Relaxed structures: Sr2MnReO6

In Sr2MnReO6, every Mn atom was replaced by Cr or Ni. Each began in the structure of Sr2MnReO6, and the atoms and the lattice relaxed within its symmetry.

Sr2CrReO6 (Fm-3m), spin-polarized, unstable to distortion according to a learned potential, relaxed in r2SCAN (VASP) (doubtful):
{"group": "Fm-3m", "cell": {"a": 7.835}, "sites": [["Cr", "4b", 0, 0, 0.5], ["O", "24e", 0, 0, 0.25], ["Re", "4a", 0, 0, 0], ["Sr", "8c", 0.25, 0.25, 0.25]]}

Sr2CrReO6 (Fm-3m), spin-polarized, unstable to distortion according to a learned potential, relaxed in PBEsol (GPAW) (doubtful):
{"group": "Fm-3m", "cell": {"a": 7.751}, "sites": [["Cr", "4b", 0, 0, 0.5], ["O", "24e", 0, 0, 0.2505], ["Re", "4a", 0, 0, 0], ["Sr", "8c", 0.25, 0.25, 0.25]]}

Sr2NiReO6 (Fm-3m), spin-polarized, unstable to distortion according to a learned potential, relaxed in r2SCAN (VASP):
{"group": "Fm-3m", "cell": {"a": 7.876}, "sites": [["Ni", "4b", 0, 0, 0.5], ["O", "24e", 0, 0, 0.2439], ["Re", "4a", 0, 0, 0], ["Sr", "8c", 0.25, 0.25, 0.25]]}

Sr2NiReO6 (Fm-3m), spin-polarized, unstable to distortion according to a learned potential, relaxed in PBEsol (GPAW):
{"group": "Fm-3m", "cell": {"a": 7.824}, "sites": [["Ni", "4b", 0, 0, 0.5], ["O", "24e", 0, 0, 0.2433], ["Re", "4a", 0, 0, 0], ["Sr", "8c", 0.25, 0.25, 0.25]]}
